Relaxed structures: SnSi5Ge6

A uniaxial stress strained SnSi5Ge6 along [100]. Positive strain is tensile. Indices refer to the conventional cell of the ordered crystal (Cm). On the cubic axes of the simpler crystal in which Si and Sn aren't told apart, [100] is of the type <332>. The atoms and the rest of the lattice relaxed, so that the only stress is the imposed one.

SnSi5Ge6 (Cm), -2.4% uniaxial strain along [100], relaxed in PBE (GPAW):
{"group": "Cm", "cell": {"a": 13.05, "b": 4.044, "c": 11.442, "beta": 114.69}, "sites": [["Ge", "2a", 0.0022, 0.5, 0.8734], ["Ge", "2a", 0.0074, 0.5, 0.3913], ["Ge", "2a", 0.1533, 0, 0.2118], ["Ge", "2a", 0.1675, 0, 0.7079], ["Ge", "2a", 0.3306, 0.5, 0.0234], ["Ge", "2a", 0.3343, 0.5, 0.544], ["Si", "2a", 0.0012, 0, 0.9948], ["Si", "2a", 0.003, 0, 0.5065], ["Si", "2a", 0.1654, 0.5, 0.8253], ["Si", "2a", 0.1664, 0.5, 0.3384], ["Si", "2a", 0.335, 0, 0.6667], ["Sn", "2a", 0.3337, 0, 0.1664]]}

SnSi5Ge6 (Cm), -1.2% uniaxial strain along [100], relaxed in PBE (GPAW):
{"group": "Cm", "cell": {"a": 13.21, "b": 4.038, "c": 11.432, "beta": 114.97}, "sites": [["Ge", "2a", 0.0025, 0.5, 0.8731], ["Ge", "2a", 0.0078, 0.5, 0.3911], ["Ge", "2a", 0.1537, 0, 0.2116], ["Ge", "2a", 0.1679, 0, 0.7078], ["Ge", "2a", 0.3312, 0.5, 0.0234], ["Ge", "2a", 0.3346, 0.5, 0.5437], ["Si", "2a", 0.0006, 0, 0.9948], ["Si", "2a", 0.0027, 0, 0.5066], ["Si", "2a", 0.1653, 0.5, 0.8258], ["Si", "2a", 0.166, 0.5, 0.3387], ["Si", "2a", 0.3346, 0, 0.6668], ["Sn", "2a", 0.3331, 0, 0.1666]]}

SnSi5Ge6 (Cm), +1.2% uniaxial strain along [100], relaxed in PBE (GPAW):
{"group": "Cm", "cell": {"a": 13.531, "b": 4.029, "c": 11.417, "beta": 115.49}, "sites": [["Ge", "2a", 0.1649, 0, 0.4568], ["Ge", "2a", 0.1678, 0, 0.9767], ["Ge", "2a", 0.3316, 0.5, 0.2924], ["Ge", "2a", 0.3456, 0.5, 0.7889], ["Ge", "2a", 0.4916, 0, 0.6095], ["Ge", "2a", 0.4969, 0, 0.1274], ["Si", "2a", 0.0003, 0, 0.0052], ["Si", "2a", 0.1659, 0.5, 0.333], ["Si", "2a", 0.3347, 0, 0.6609], ["Si", "2a", 0.3348, 0, 0.1733], ["Si", "2a", 0.4978, 0.5, 0.4931], ["Sn", "2a", 0.168, 0.5, 0.833]]}

SnSi5Ge6 (Cm), +2.4% uniaxial strain along [100], relaxed in PBE (GPAW):
{"group": "Cm", "cell": {"a": 13.692, "b": 4.024, "c": 11.41, "beta": 115.73}, "sites": [["Ge", "2a", 0.1647, 0, 0.457], ["Ge", "2a", 0.1674, 0, 0.9767], ["Ge", "2a", 0.3314, 0.5, 0.2926], ["Ge", "2a", 0.3454, 0.5, 0.7891], ["Ge", "2a", 0.4914, 0, 0.6098], ["Ge", "2a", 0.4967, 0, 0.1276], ["Si", "2a", 0.0008, 0, 0.0052], ["Si", "2a", 0.1661, 0.5, 0.3328], ["Si", "2a", 0.3348, 0, 0.1729], ["Si", "2a", 0.335, 0, 0.6606], ["Si", "2a", 0.498, 0.5, 0.493], ["Sn", "2a", 0.1684, 0.5, 0.8327]]}

SnSi5Ge6 (Cm), +2.4% uniaxial strain along [100], other dimensions held, relaxed in PBE (GPAW):
{"group": "Cm", "cell": {"a": 13.692, "b": 4.033, "c": 11.476, "beta": 115.77}, "sites": [["Ge", "2a", 0.1647, 0, 0.4569], ["Ge", "2a", 0.1675, 0, 0.9766], ["Ge", "2a", 0.3315, 0.5, 0.2925], ["Ge", "2a", 0.3453, 0.5, 0.789], ["Ge", "2a", 0.4915, 0, 0.6098], ["Ge", "2a", 0.4968, 0, 0.1275], ["Si", "2a", 0.0007, 0, 0.0051], ["Si", "2a", 0.1661, 0.5, 0.3329], ["Si", "2a", 0.3347, 0, 0.173], ["Si", "2a", 0.335, 0, 0.6607], ["Si", "2a", 0.4979, 0.5, 0.493], ["Sn", "2a", 0.1683, 0.5, 0.8329]]}
